Crystal record: InGaSeTe (Pbcm)

This crystal was modelled from InGaSeTe (Ima2; itself made from InGaSe2 by substitution) by rearranging the Se and Te atoms into a pattern of space group Pbcm.

Structure relaxed by PBEsol in the program GPAW. Relaxed separately: the machine-learned potential PET-MAD-S 1.6.

Computing times, on virtual CPUs of a shared server
Method | k-points | One run
PBEsol (GPAW) | 4×3×3 | 5.2 min on 2 CPUs
PET-MAD-S 1.6 | n/a | under 1 s on 1 CPU
One run is the wall time to compute the 16-atom cell from scratch, at fixed geometry with those k-points, plus any analysis of its bands, orbitals and charges, which differs between methods.

A machine-learned potential finds that this structure, once disturbed, distorts and gains at least 9 meV per atom.

Formation energy (eV/atom): PBEsol gives −0.359, PET-MAD-S 1.6 gives −0.473
Volume per atom (Å³): PBEsol gives 26.34, PET-MAD-S 1.6 gives 28.69

It has no band gap in PBEsol.

At 0 K, PET-MAD-S 1.6 finds it unstable, with imaginary vibration at the zone centre (down to 34i cm⁻¹).

Orthorhombic, Pbcm (No. 57), with a = 8.043 Å, b = 8.065 Å, c = 6.496 Å
Ga 4c (0.256, 1/4, 0)
Se 4d (0.421, 0.412, 1/4)
Te 4d (0.073, 0.067, 1/4)
In 4c (0.734, 1/4, 0)

Ga has 2 Se at 2.47 and 2 Te at 2.64 Å.